Relaxed structures: CoFe

Shear strain was applied to CoFe between [0001] and [11-20]. The strain is the decrease of the right angle between them, in hundredths of a radian. Only the atoms relaxed in the strained cells.

CoFe (P-6m2), +2.25% shear strain between [0001] and [11-20], spin-polarized, not the ground state, relaxed in PBE (VASP):
{"group": "C2", "cell": {"a": 2.5, "b": 4.33, "c": 4.19, "beta": 91.29}, "sites": [["Co", "2b", 0, 0.3333, 0.5], ["Fe", "2a", 0, 0, 0]]}

CoFe (P-6m2), +4.5% shear strain between [0001] and [11-20], spin-polarized, not the ground state, relaxed in PBE (VASP):
{"group": "C2", "cell": {"a": 2.5, "b": 4.33, "c": 4.191, "beta": 92.58}, "sites": [["Co", "2b", 0, 0.3331, 0.5], ["Fe", "2a", 0, 0.0002, 0]]}

CoFe (P-6m2), +6.75% shear strain between [0001] and [11-20], spin-polarized, not the ground state, relaxed in PBE (VASP):
{"group": "C2", "cell": {"a": 2.501, "b": 4.33, "c": 4.192, "beta": 93.87}, "sites": [["Co", "2b", 0, 0.3247, 0.5], ["Fe", "2a", 0, 0.0086, 0]]}
